Relaxed structures: WMoO4

In a sheet of WMoO4, one Mo atom in 6 was replaced by Cr, Nb or Ru. All runs used one cell of 36 atoms, in which the atoms and the in-plane lattice relaxed.

Cr substituting for Mo in a sheet of WMoO4, 1 in 6, relaxed in PBEsol (doubtful):
36
Lattice="4.8292 -8.37 0 4.8292 8.37 0 0 0 15.4594" pbc="T T F"
O 5.646 -4.195 6.508
O 3.197 -2.782 6.509
O 8.043 -2.78 6.506
O 5.659 -1.391 6.508
O 0.785 -1.341 6.536
O 3.19 0 6.507
O 8.098 0 6.536
O 0.785 1.341 6.536
O 5.659 1.391 6.508
O 3.197 2.782 6.509
O 8.043 2.78 6.506
O 5.646 4.195 6.508
Mo 4.841 -5.604 7.73
W 7.237 -4.184 7.73
Mo 4.838 -2.789 7.73
W 2.381 -1.387 7.73
W 7.256 -1.379 7.73
Cr 0.009 0 7.73
Mo 4.836 0 7.73
W 2.381 1.387 7.73
W 7.256 1.379 7.73
Mo 4.838 2.789 7.73
W 7.237 4.184 7.73
Mo 4.841 5.604 7.73
O 0.785 -1.341 8.924
O 8.098 0 8.924
O 0.785 1.341 8.924
O 5.646 -4.195 8.952
O 3.197 -2.782 8.95
O 8.043 -2.78 8.954
O 5.659 -1.391 8.952
O 3.19 0 8.953
O 5.659 1.391 8.952
O 3.197 2.782 8.95
O 8.043 2.78 8.954
O 5.646 4.195 8.952

Nb substituting for Mo in a sheet of WMoO4, 1 in 6, spin-polarized, relaxed in PBEsol:
36
Lattice="4.8822 -8.4533 0 4.8822 8.4533 0 0 0 15.4594" pbc="T T F"
O 5.717 -4.216 6.515
O 3.247 -2.829 6.518
O 8.12 -2.818 6.519
O 0.848 -1.44 6.514
O 5.697 -1.41 6.516
O 3.245 0 6.519
O 8.082 0 6.516
O 0.848 1.44 6.514
O 5.697 1.41 6.516
O 3.247 2.829 6.518
O 8.12 2.818 6.519
O 5.717 4.216 6.515
Mo 4.895 -5.625 7.73
W 7.32 -4.22 7.73
Mo 4.89 -2.819 7.73
W 2.441 -1.417 7.73
W 7.303 -1.411 7.73
Nb 0.007 0 7.73
Mo 4.882 0 7.73
W 2.441 1.417 7.73
W 7.303 1.411 7.73
Mo 4.89 2.819 7.73
W 7.32 4.22 7.73
Mo 4.895 5.625 7.73
O 5.717 -4.216 8.945
O 3.247 -2.829 8.942
O 8.12 -2.818 8.94
O 0.848 -1.44 8.946
O 5.697 -1.41 8.944
O 3.245 0 8.941
O 8.082 0 8.944
O 0.848 1.44 8.946
O 5.697 1.41 8.944
O 3.247 2.829 8.942
O 8.12 2.818 8.94
O 5.717 4.216 8.945

Ru substituting for Mo in a sheet of WMoO4, 1 in 6, relaxed in PBEsol:
36
Lattice="4.8966 -8.4125 0 4.8966 8.4125 0 0 0 15.4594" pbc="T T F"
O 5.74 -4.199 6.516
O 3.261 -2.834 6.513
O 8.162 -2.763 6.522
O 0.877 -1.494 6.492
O 5.689 -1.413 6.518
O 3.233 0 6.515
O 7.935 0 6.485
O 5.689 1.413 6.518
O 0.877 1.494 6.492
O 3.261 2.834 6.513
O 8.162 2.763 6.522
O 5.74 4.199 6.516
Mo 4.941 -5.61 7.73
W 7.353 -4.171 7.73
Mo 4.902 -2.815 7.73
W 2.455 -1.438 7.73
W 7.301 -1.359 7.73
Ru 0.252 0 7.73
Mo 4.872 0 7.73
W 2.455 1.438 7.73
W 7.301 1.359 7.73
Mo 4.902 2.815 7.73
W 7.353 4.171 7.73
Mo 4.941 5.61 7.73
O 5.74 -4.199 8.944
O 3.261 -2.834 8.947
O 8.162 -2.763 8.938
O 5.689 -1.413 8.942
O 3.233 0 8.945
O 5.689 1.413 8.942
O 3.261 2.834 8.947
O 8.162 2.763 8.938
O 5.74 4.199 8.944
O 0.877 -1.494 8.968
O 7.935 0 8.975
O 0.877 1.494 8.968
